SrCuVF6 (P-31c)

The starting structure is that of LiSrAlF6 (P-31c), with Al replaced by V, and Li replaced by Cu.

Method
VASP relaxed the atoms and the lattice in PBE+U, with PBE PAW potentials (F, V_pv, Cu, Sr_sv), a 520 eV cutoff, Gaussian smearing of 0.05 eV, U = 3.25 eV on V d and 5×5×2 k-points along the computed cell's own vectors. r2SCAN was run once at that geometry, with no U, from the same starting spins. The spins are collinear and spin–orbit coupling is left out, so no moment has an orbital part. An atom's moment is the part within a sphere round it, so the atoms' moments needn't add up to the cell's. In a test, such moments on V to Ni lay typically 0.2 to 0.4 μB from measured ordered moments. In a test, a search of spin orders like the one below ended with antiparallel spins for three in four known antiferromagnets, and with parallel ones for seven in eight ferromagnets.

Computing times, on virtual CPUs of a shared Intel Xeon server
Method | k-points | Work | Runs | Total CPU time
PBE+U (VASP) | 5×5×2 | 1 cell of 18 atoms, relaxed | 4 | 82 min
r2SCAN (VASP) | 5×5×2 | 1 cell of 18 atoms, fixed geometry | 1 | 3.2 h
A total includes any relaxation, mostly from another method's geometry, and further runs for band edges, spin states, other properties or references, whose cells and meshes can differ.

A machine-learned potential finds that the relaxed structure, once disturbed, distorts and gains about 7 meV per atom or more. The PBE+U formation energy is against the pure elements, each relaxed by the same method but with no U on V. It includes the fitted corrections of Wang et al. (2021) that the Materials Project uses: −0.462 eV for each F and −1.700 eV for each V. In a test on known compounds, such values lay typically 0.05 eV per atom from measured enthalpies, and over 0.18 in one case of ten. It doesn't show whether the crystal is stable against other compounds.

Structure
The crystal is trigonal (P-31c). Its 18-atom cell in JSON:
{"lattice_angstrom": [[5.545, 0.0, 0.0], [-2.7725, 4.8021, 0.0], [0.0, 0.0, 10.4098]], "species": ["F", "F", "F", "F", "F", "F", "F", "F", "F", "F", "F", "F", "V", "V", "Cu", "Cu", "Sr", "Sr"], "fractional": [[0.3735, 0.0345, 0.1411], [0.6265, 0.661, 0.6411], [0.339, 0.9655, 0.6411], [0.0345, 0.3735, 0.6411], [0.9655, 0.6265, 0.3589], [0.9655, 0.339, 0.1411], [0.661, 0.6265, 0.1411], [0.661, 0.0345, 0.3589], [0.0345, 0.661, 0.8589], [0.3735, 0.339, 0.3589], [0.6265, 0.9655, 0.8589], [0.339, 0.3735, 0.8589], [0.6667, 0.3333, 0.25], [0.3333, 0.6667, 0.75], [0.3333, 0.6667, 0.25], [0.6667, 0.3333, 0.75], [0.0, 0.0, 0.0], [0.0, 0.0, 0.5]]}

Spin moments in μB, in the same order of atoms:
PBE+U: 0.00 0.00 0.00 0.00 0.00 0.00 0.00 0.00 0.00 0.00 0.00 0.00 1.98 1.98 −0.08 −0.08 0.00 0.00
r2SCAN: 0.00 0.00 0.00 0.00 0.00 0.00 0.00 0.00 0.00 0.00 0.00 0.00 2.01 2.01 −0.15 −0.15 0.00 0.00

Results
Net spin moment of the 18-atom cell: PBE+U gives 4.00 μB, r2SCAN gives 4.01 μB
Formation energy: PBE+U gives −3.084 eV/atom
Volume: PBE+U gives 15.40 Å³ per atom

In PBE+U the state given has parallel spins, and a gap at the computed k-points. Its spins started with sizes of 3 μB on V and 1 μB on Cu. The crystal was first relaxed from a start with parallel spins, and one other pattern of signs was then tried at that geometry. The first state is the one given. The other had antiparallel spins that cancel, and lay within 1 meV per atom of V of it, above or below. So small a difference leaves the true order open. The relaxation kept the symmetry of the atoms and their starting spins. Any distortions of under 0.02 Å were then averaged out.